Relaxed structures: AgAlS2

In AgAlS2, a fraction x of the S atoms was replaced by Se. Every composition used one cell of 8 atoms with 4 of these sites, and the atoms and the lattice relaxed.

AgAlS2 (I-42d), relaxed in optB86b-vdW (VASP):
{"group": "I-42d", "cell": {"a": 5.707, "c": 10.389}, "sites": [["Ag", "4a", 0, 0, 0], ["Al", "4b", 0, 0, 0.5], ["S", "8d", 0.2083, 0.25, 0.625]]}

AgAlS2 (I-42d), relaxed in GAM (VASP):
{"group": "I-42d", "cell": {"a": 5.869, "c": 10.393}, "sites": [["Ag", "4a", 0, 0, 0], ["Al", "4b", 0, 0, 0.5], ["S", "8d", 0.1921, 0.25, 0.625]]}

AgAlS2 (I-42d), relaxed in rSCAN (GPAW):
{"group": "I-42d", "cell": {"a": 5.724, "c": 10.343}, "sites": [["Ag", "4a", 0, 0, 0], ["Al", "4b", 0, 0, 0.5], ["S", "8d", 0.2046, 0.25, 0.625]]}

Ag2Al2SeS3 (C2), relaxed in HSE06 (VASP):
{"group": "C2", "cell": {"a": 11.952, "b": 5.762, "c": 5.844, "beta": 118.4}, "sites": [["Ag", "4c", 0.132, 0.9828, 0.8711], ["Al", "4c", 0.1274, 0.5001, 0.3831], ["S", "2b", 0, 0.7008, 0.5], ["S", "4c", 0.2495, 0.7486, 0.2985], ["Se", "2a", 0, 0.2809, 0]]}

AgAlSeS (I212121), relaxed in HSE06 (VASP):
{"group": "I2_12_12_1", "cell": {"a": 5.792, "b": 5.949, "c": 10.661}, "sites": [["Ag", "4c", 0, 0.25, 0.6113], ["Al", "4c", 0, 0.25, 0.1202], ["S", "4b", 0.25, 0.4485, 0], ["Se", "4a", 0.2164, 0, 0.25]]}

AgAlSeS (I212121), relaxed in optB86b-vdW (VASP):
{"group": "I2_12_12_1", "cell": {"a": 5.736, "b": 5.947, "c": 10.686}, "sites": [["Ag", "4c", 0, 0.25, 0.6055], ["Al", "4c", 0, 0.25, 0.1218], ["S", "4b", 0.25, 0.4511, 0], ["Se", "4a", 0.2253, 0, 0.25]]}

AgAlSeS (I212121), relaxed in GAM (VASP):
{"group": "I2_12_12_1", "cell": {"a": 5.953, "b": 6.133, "c": 10.728}, "sites": [["Ag", "4c", 0, 0.25, 0.886], ["Al", "4c", 0, 0.25, 0.3819], ["S", "4b", 0.25, 0.063, 0.5], ["Se", "4a", 0.2071, 0.5, 0.25]]}

AgAlSeS (I212121), relaxed in rSCAN (GPAW):
{"group": "I2_12_12_1", "cell": {"a": 5.761, "b": 5.953, "c": 10.63}, "sites": [["Ag", "4c", 0, 0.25, 0.8929], ["Al", "4c", 0, 0.25, 0.3787], ["S", "4b", 0.25, 0.0516, 0.5], ["Se", "4a", 0.2196, 0.5, 0.25]]}

Ag2Al2Se3S (C2), relaxed in HSE06 (VASP):
{"group": "C2", "cell": {"a": 12.247, "b": 5.975, "c": 5.902, "beta": 118.04}, "sites": [["Ag", "4c", 0.1184, 0.2657, 0.3545], ["Al", "4c", 0.1226, 0.7503, 0.8781], ["S", "2a", 0, 0.555, 0], ["Se", "2b", 0, 0.965, 0.5], ["Se", "4c", 0.2488, 0.5008, 0.785]]}

AgAlSe2 (I-42d), relaxed in optB86b-vdW (VASP):
{"group": "I-42d", "cell": {"a": 5.991, "c": 10.997}, "sites": [["Ag", "4a", 0, 0, 0], ["Al", "4b", 0, 0, 0.5], ["Se", "8d", 0.2166, 0.25, 0.625]]}

AgAlSe2 (I-42d), relaxed in GAM (VASP):
{"group": "I-42d", "cell": {"a": 6.199, "c": 11.123}, "sites": [["Ag", "4a", 0, 0, 0], ["Al", "4b", 0, 0, 0.5], ["Se", "8d", 0.2033, 0.25, 0.625]]}
